Relaxed structures: Ga7AlP6Sb2

In Ga7AlP6Sb2, every P atom was replaced by N or As. Each began in the structure of Ga7AlP6Sb2, and the atoms and the lattice relaxed within its symmetry.

Ga7AlAs6Sb2 (Pm), held on the lattice of Ga7AlP6Sb2, relaxed in PBEsol (VASP):
{"group": "Pm", "cell": {"a": 9.461, "b": 3.952, "c": 9.461, "beta": 92.88}, "sites": [["Al", "1a", 0.1708, 0, 0.8199], ["As", "1a", 0.3989, 0, 0.7278], ["As", "1a", 0.4825, 0, 0.1444], ["As", "1a", 0.8968, 0, 0.2275], ["As", "1a", 0.9814, 0, 0.643], ["As", "1b", 0.2251, 0.5, 0.3985], ["As", "1b", 0.7257, 0.5, 0.8983], ["Ga", "1a", 0.0798, 0, 0.4129], ["Ga", "1a", 0.5809, 0, 0.9142], ["Ga", "1a", 0.6707, 0, 0.3214], ["Ga", "1b", 0.3437, 0.5, 0.1792], ["Ga", "1b", 0.4055, 0.5, 0.586], ["Ga", "1b", 0.8424, 0.5, 0.6778], ["Ga", "1b", 0.9053, 0.5, 0.0864], ["Sb", "1b", 0.1476, 0.5, 0.9844], ["Sb", "1b", 0.6469, 0.5, 0.4822]]}
